Relaxed structures: VCo2Si

In VCo2Si, every Si atom was replaced by Ge, Sn or Pb. Each began in the structure of VCo2Si, and the atoms and the lattice relaxed within its symmetry.

VCo2Si (Fm-3m), spin-polarized, unstable to distortion according to a learned potential, relaxed in PBE (GPAW):
{"group": "Fm-3m", "cell": {"a": 5.683}, "sites": [["Co", "8c", 0.25, 0.25, 0.25], ["Si", "4b", 0, 0, 0.5], ["V", "4a", 0, 0, 0]]}

VCo2Ge (Fm-3m), held on the lattice of VCo2Si, spin-polarized, relaxed in PBE (GPAW):
{"group": "Fm-3m", "cell": {"a": 5.683}, "sites": [["Co", "8c", 0.25, 0.25, 0.25], ["Ge", "4b", 0, 0, 0.5], ["V", "4a", 0, 0, 0]]}
